Relaxed structures: Ga2Al2BAs5

Biaxial strain was applied to Ga2Al2BAs5 in the (10-10) plane. Positive strain is tensile. Indices refer to the conventional cell of the ordered crystal (R3m). The atoms and the rest of the lattice relaxed, so that the only stress is the imposed one.

Ga2Al2BAs5 (R3m), relaxed in r2SCAN50:
{"group": "R3m", "cell": {"a": 3.86, "c": 47.648}, "sites": [["Al", "3a", 0, 0, 0.8014], ["Al", "3a", 0, 0, 0.9964], ["As", "3a", 0, 0, 0.153], ["As", "3a", 0, 0, 0.3479], ["As", "3a", 0, 0, 0.5552], ["As", "3a", 0, 0, 0.7504], ["As", "3a", 0, 0, 0.945], ["B", "3a", 0, 0, 0.5983], ["Ga", "3a", 0, 0, 0.2038], ["Ga", "3a", 0, 0, 0.3987]]}

Ga2Al2BAs5 (R3m), +0.5% biaxial strain in the (10-10) plane, relaxed in r2SCAN:
{"group": "Cm", "cell": {"a": 6.734, "b": 3.919, "c": 16.218, "beta": 97.85}, "sites": [["Al", "2a", 0.0043, 0, 0.0106], ["Al", "2a", 0.1988, 0, 0.5956], ["As", "2a", 0.0553, 0, 0.1649], ["As", "2a", 0.1521, 0.5, 0.9563], ["As", "2a", 0.2495, 0, 0.7488], ["As", "2a", 0.3466, 0.5, 0.5412], ["As", "2a", 0.4442, 0, 0.3345], ["B", "2a", 0.4011, 0, 0.2057], ["Ga", "2a", 0.1018, 0.5, 0.8037], ["Ga", "2a", 0.2963, 0.5, 0.3887]]}

Ga2Al2BAs5 (R3m), +0.5% biaxial strain in the (10-10) plane, relaxed in PBEsol:
{"group": "Cm", "cell": {"a": 6.713, "b": 3.908, "c": 16.213, "beta": 97.82}, "sites": [["Al", "2a", 0.0045, 0, 0.0114], ["Al", "2a", 0.1989, 0, 0.5957], ["As", "2a", 0.0556, 0, 0.1657], ["As", "2a", 0.1521, 0.5, 0.9563], ["As", "2a", 0.2495, 0, 0.7488], ["As", "2a", 0.3463, 0.5, 0.5406], ["As", "2a", 0.4439, 0, 0.3338], ["B", "2a", 0.4011, 0, 0.2053], ["Ga", "2a", 0.1019, 0.5, 0.804], ["Ga", "2a", 0.2962, 0.5, 0.3884]]}

Ga2Al2BAs5 (R3m), +0.5% biaxial strain in the (10-10) plane, relaxed in r2SCAN+rVV10:
{"group": "Cm", "cell": {"a": 6.713, "b": 3.907, "c": 16.179, "beta": 97.84}, "sites": [["Al", "2a", 0.0043, 0, 0.0107], ["Al", "2a", 0.1988, 0, 0.5957], ["As", "2a", 0.0553, 0, 0.165], ["As", "2a", 0.1521, 0.5, 0.9562], ["As", "2a", 0.2495, 0, 0.7488], ["As", "2a", 0.3465, 0.5, 0.5411], ["As", "2a", 0.4442, 0, 0.3345], ["B", "2a", 0.4011, 0, 0.2055], ["Ga", "2a", 0.1018, 0.5, 0.8038], ["Ga", "2a", 0.2964, 0.5, 0.3888]]}

Ga2Al2BAs5 (R3m), +0.5% biaxial strain in the (10-10) plane, relaxed in HSE06:
{"group": "Cm", "cell": {"a": 6.734, "b": 3.919, "c": 16.252, "beta": 97.83}, "sites": [["Al", "2a", 0.0044, 0, 0.0111], ["Al", "2a", 0.1988, 0, 0.5957], ["As", "2a", 0.0552, 0, 0.1653], ["As", "2a", 0.1521, 0.5, 0.9566], ["As", "2a", 0.2494, 0, 0.7487], ["As", "2a", 0.3465, 0.5, 0.541], ["As", "2a", 0.4442, 0, 0.3339], ["B", "2a", 0.4012, 0, 0.2054], ["Ga", "2a", 0.1018, 0.5, 0.8039], ["Ga", "2a", 0.2964, 0.5, 0.3885]]}

Ga2Al2BAs5 (R3m), +0.5% biaxial strain in the (10-10) plane, relaxed in r2SCAN50:
{"group": "Cm", "cell": {"a": 6.666, "b": 3.879, "c": 16.112, "beta": 97.82}, "sites": [["Al", "2a", 0.0043, 0, 0.011], ["Al", "2a", 0.1989, 0, 0.5959], ["As", "2a", 0.0551, 0, 0.1651], ["As", "2a", 0.1519, 0.5, 0.9561], ["As", "2a", 0.2494, 0, 0.7488], ["As", "2a", 0.3465, 0.5, 0.5408], ["As", "2a", 0.4444, 0, 0.3343], ["B", "2a", 0.4012, 0, 0.2054], ["Ga", "2a", 0.1018, 0.5, 0.8038], ["Ga", "2a", 0.2965, 0.5, 0.3886]]}

Ga2Al2BAs5 (R3m), +1% biaxial strain in the (10-10) plane, relaxed in r2SCAN:
{"group": "Cm", "cell": {"a": 6.715, "b": 3.939, "c": 16.293, "beta": 97.69}, "sites": [["Al", "2a", 0.0051, 0, 0.0107], ["Al", "2a", 0.1991, 0, 0.5957], ["As", "2a", 0.0556, 0, 0.1649], ["As", "2a", 0.1521, 0.5, 0.9562], ["As", "2a", 0.2493, 0, 0.7487], ["As", "2a", 0.346, 0.5, 0.5411], ["As", "2a", 0.4435, 0, 0.3344], ["B", "2a", 0.4005, 0, 0.2059], ["Ga", "2a", 0.1024, 0.5, 0.8038], ["Ga", "2a", 0.2963, 0.5, 0.3887]]}

Ga2Al2BAs5 (R3m), +1% biaxial strain in the (10-10) plane, relaxed in PBEsol:
{"group": "Cm", "cell": {"a": 6.691, "b": 3.927, "c": 16.287, "beta": 97.64}, "sites": [["Al", "2a", 0.0054, 0, 0.0115], ["Al", "2a", 0.1992, 0, 0.5958], ["As", "2a", 0.0559, 0, 0.1657], ["As", "2a", 0.152, 0.5, 0.9562], ["As", "2a", 0.2493, 0, 0.7487], ["As", "2a", 0.3457, 0.5, 0.5404], ["As", "2a", 0.4431, 0, 0.3336], ["B", "2a", 0.4007, 0, 0.2055], ["Ga", "2a", 0.1025, 0.5, 0.8041], ["Ga", "2a", 0.2962, 0.5, 0.3884]]}

Ga2Al2BAs5 (R3m), +1% biaxial strain in the (10-10) plane, relaxed in r2SCAN+rVV10:
{"group": "Cm", "cell": {"a": 6.693, "b": 3.927, "c": 16.253, "beta": 97.67}, "sites": [["Al", "2a", 0.0051, 0, 0.0108], ["Al", "2a", 0.1991, 0, 0.5957], ["As", "2a", 0.0555, 0, 0.165], ["As", "2a", 0.152, 0.5, 0.9561], ["As", "2a", 0.2493, 0, 0.7487], ["As", "2a", 0.3459, 0.5, 0.5409], ["As", "2a", 0.4436, 0, 0.3344], ["B", "2a", 0.4006, 0, 0.2057], ["Ga", "2a", 0.1024, 0.5, 0.8038], ["Ga", "2a", 0.2964, 0.5, 0.3888]]}

Ga2Al2BAs5 (R3m), +1% biaxial strain in the (10-10) plane, relaxed in HSE06:
{"group": "Cm", "cell": {"a": 6.715, "b": 3.938, "c": 16.326, "beta": 97.67}, "sites": [["Al", "2a", 0.0051, 0, 0.0112], ["Al", "2a", 0.1991, 0, 0.5958], ["As", "2a", 0.0554, 0, 0.1653], ["As", "2a", 0.152, 0.5, 0.9565], ["As", "2a", 0.2492, 0, 0.7486], ["As", "2a", 0.346, 0.5, 0.5409], ["As", "2a", 0.4437, 0, 0.3338], ["B", "2a", 0.4007, 0, 0.2056], ["Ga", "2a", 0.1023, 0.5, 0.8039], ["Ga", "2a", 0.2967, 0.5, 0.3885]]}

Ga2Al2BAs5 (R3m), +1% biaxial strain in the (10-10) plane, relaxed in r2SCAN50:
{"group": "Cm", "cell": {"a": 6.647, "b": 3.898, "c": 16.185, "beta": 97.65}, "sites": [["Al", "2a", 0.005, 0, 0.0111], ["Al", "2a", 0.1992, 0, 0.5959], ["As", "2a", 0.0552, 0, 0.1651], ["As", "2a", 0.1518, 0.5, 0.956], ["As", "2a", 0.2492, 0, 0.7487], ["As", "2a", 0.3459, 0.5, 0.5407], ["As", "2a", 0.4439, 0, 0.3342], ["B", "2a", 0.4007, 0, 0.2056], ["Ga", "2a", 0.1023, 0.5, 0.8039], ["Ga", "2a", 0.2968, 0.5, 0.3887]]}

Ga2Al2BAs5 (R3m), +1.5% biaxial strain in the (10-10) plane, relaxed in r2SCAN:
{"group": "Cm", "cell": {"a": 6.696, "b": 3.958, "c": 16.367, "beta": 97.54}, "sites": [["Al", "2a", 0.3007, 0.5, 0.4043], ["Al", "2a", 0.4941, 0.5, 0.9892], ["As", "2a", 0.0572, 0.5, 0.6658], ["As", "2a", 0.1545, 0, 0.459], ["As", "2a", 0.2508, 0.5, 0.2514], ["As", "2a", 0.3478, 0, 0.0438], ["As", "2a", 0.4441, 0.5, 0.8351], ["B", "2a", 0.1001, 0.5, 0.794], ["Ga", "2a", 0.2036, 0, 0.6112], ["Ga", "2a", 0.397, 0, 0.1962]]}

Ga2Al2BAs5 (R3m), +1.5% biaxial strain in the (10-10) plane, relaxed in PBEsol:
{"group": "Cm", "cell": {"a": 6.671, "b": 3.947, "c": 16.361, "beta": 97.47}, "sites": [["Al", "2a", 0.0061, 0, 0.0116], ["Al", "2a", 0.1994, 0, 0.5958], ["As", "2a", 0.0562, 0, 0.1657], ["As", "2a", 0.1519, 0.5, 0.9562], ["As", "2a", 0.2491, 0, 0.7486], ["As", "2a", 0.3452, 0.5, 0.5403], ["As", "2a", 0.4424, 0, 0.3335], ["B", "2a", 0.4002, 0, 0.2056], ["Ga", "2a", 0.1031, 0.5, 0.8042], ["Ga", "2a", 0.2963, 0.5, 0.3885]]}

Ga2Al2BAs5 (R3m), +1.5% biaxial strain in the (10-10) plane, relaxed in r2SCAN+rVV10:
{"group": "Cm", "cell": {"a": 6.673, "b": 3.946, "c": 16.327, "beta": 97.51}, "sites": [["Al", "2a", 0.0059, 0, 0.0109], ["Al", "2a", 0.1993, 0, 0.5958], ["As", "2a", 0.0558, 0, 0.1649], ["As", "2a", 0.152, 0.5, 0.956], ["As", "2a", 0.2491, 0, 0.7486], ["As", "2a", 0.3454, 0.5, 0.5408], ["As", "2a", 0.4429, 0, 0.3343], ["B", "2a", 0.4, 0, 0.2059], ["Ga", "2a", 0.103, 0.5, 0.8039], ["Ga", "2a", 0.2965, 0.5, 0.3888]]}

Ga2Al2BAs5 (R3m), +1.5% biaxial strain in the (10-10) plane, relaxed in HSE06:
{"group": "Cm", "cell": {"a": 6.697, "b": 3.958, "c": 16.401, "beta": 97.52}, "sites": [["Al", "2a", 0.0057, 0, 0.0113], ["Al", "2a", 0.1993, 0, 0.5958], ["As", "2a", 0.0555, 0, 0.1653], ["As", "2a", 0.1519, 0.5, 0.9564], ["As", "2a", 0.2489, 0, 0.7485], ["As", "2a", 0.3454, 0.5, 0.5408], ["As", "2a", 0.4433, 0, 0.3337], ["B", "2a", 0.4002, 0, 0.2058], ["Ga", "2a", 0.1028, 0.5, 0.804], ["Ga", "2a", 0.2968, 0.5, 0.3885]]}

Ga2Al2BAs5 (R3m), +1.5% biaxial strain in the (10-10) plane, relaxed in r2SCAN50:
{"group": "Cm", "cell": {"a": 6.629, "b": 3.918, "c": 16.259, "beta": 97.49}, "sites": [["Al", "2a", 0.0056, 0, 0.0112], ["Al", "2a", 0.1994, 0, 0.5959], ["As", "2a", 0.0553, 0, 0.1651], ["As", "2a", 0.1517, 0.5, 0.9559], ["As", "2a", 0.249, 0, 0.7487], ["As", "2a", 0.3454, 0.5, 0.5405], ["As", "2a", 0.4435, 0, 0.3342], ["B", "2a", 0.4003, 0, 0.2058], ["Ga", "2a", 0.1028, 0.5, 0.804], ["Ga", "2a", 0.297, 0.5, 0.3887]]}

Ga2Al2BAs5 (R3m), +1.5% biaxial strain in the (10-10) plane, other dimensions held, relaxed in r2SCAN:
{"group": "Cm", "cell": {"a": 6.755, "b": 3.958, "c": 16.381, "beta": 97.9}, "sites": [["Al", "2a", 0.3008, 0.5, 0.4044], ["Al", "2a", 0.4949, 0.5, 0.9894], ["As", "2a", 0.0562, 0.5, 0.6656], ["As", "2a", 0.1539, 0, 0.4589], ["As", "2a", 0.2508, 0.5, 0.2513], ["As", "2a", 0.348, 0, 0.0437], ["As", "2a", 0.4446, 0.5, 0.8352], ["B", "2a", 0.0997, 0.5, 0.7939], ["Ga", "2a", 0.2033, 0, 0.6113], ["Ga", "2a", 0.3976, 0, 0.1963]]}

Ga2Al2BAs5 (R3m), +1.5% biaxial strain in the (10-10) plane, other dimensions held, relaxed in PBEsol:
{"group": "Cm", "cell": {"a": 6.735, "b": 3.947, "c": 16.377, "beta": 97.88}, "sites": [["Al", "2a", 0.3007, 0.5, 0.4043], ["Al", "2a", 0.4948, 0.5, 0.9886], ["As", "2a", 0.0565, 0.5, 0.6663], ["As", "2a", 0.1541, 0, 0.4595], ["As", "2a", 0.2509, 0.5, 0.2512], ["As", "2a", 0.3482, 0, 0.0437], ["As", "2a", 0.4443, 0.5, 0.8343], ["B", "2a", 0.0996, 0.5, 0.7942], ["Ga", "2a", 0.2034, 0, 0.6117], ["Ga", "2a", 0.3976, 0, 0.196]]}

Ga2Al2BAs5 (R3m), +1.5% biaxial strain in the (10-10) plane, other dimensions held, relaxed in r2SCAN+rVV10:
{"group": "Cm", "cell": {"a": 6.734, "b": 3.946, "c": 16.342, "beta": 97.89}, "sites": [["Al", "2a", 0.3008, 0.5, 0.4044], ["Al", "2a", 0.495, 0.5, 0.9893], ["As", "2a", 0.0561, 0.5, 0.6656], ["As", "2a", 0.154, 0, 0.459], ["As", "2a", 0.2508, 0.5, 0.2513], ["As", "2a", 0.3481, 0, 0.0438], ["As", "2a", 0.4447, 0.5, 0.8351], ["B", "2a", 0.0997, 0.5, 0.794], ["Ga", "2a", 0.2032, 0, 0.6113], ["Ga", "2a", 0.3976, 0, 0.1963]]}

Ga2Al2BAs5 (R3m), +1.5% biaxial strain in the (10-10) plane, other dimensions held, relaxed in HSE06:
{"group": "Cm", "cell": {"a": 6.754, "b": 3.958, "c": 16.415, "beta": 97.88}, "sites": [["Al", "2a", 0.3008, 0.5, 0.4043], ["Al", "2a", 0.495, 0.5, 0.9889], ["As", "2a", 0.056, 0.5, 0.6662], ["As", "2a", 0.154, 0, 0.4591], ["As", "2a", 0.251, 0.5, 0.2514], ["As", "2a", 0.3482, 0, 0.0435], ["As", "2a", 0.4448, 0.5, 0.8348], ["B", "2a", 0.0996, 0.5, 0.7941], ["Ga", "2a", 0.203, 0, 0.6116], ["Ga", "2a", 0.3977, 0, 0.1962]]}

Ga2Al2BAs5 (R3m), +1.5% biaxial strain in the (10-10) plane, other dimensions held, relaxed in r2SCAN50:
{"group": "Cm", "cell": {"a": 6.685, "b": 3.918, "c": 16.274, "beta": 97.87}, "sites": [["Al", "2a", 0.3007, 0.5, 0.4042], ["Al", "2a", 0.4951, 0.5, 0.989], ["As", "2a", 0.0557, 0.5, 0.6657], ["As", "2a", 0.154, 0, 0.4593], ["As", "2a", 0.251, 0.5, 0.2512], ["As", "2a", 0.3484, 0, 0.044], ["As", "2a", 0.445, 0.5, 0.8349], ["B", "2a", 0.0995, 0.5, 0.7941], ["Ga", "2a", 0.2028, 0, 0.6114], ["Ga", "2a", 0.3977, 0, 0.1962]]}
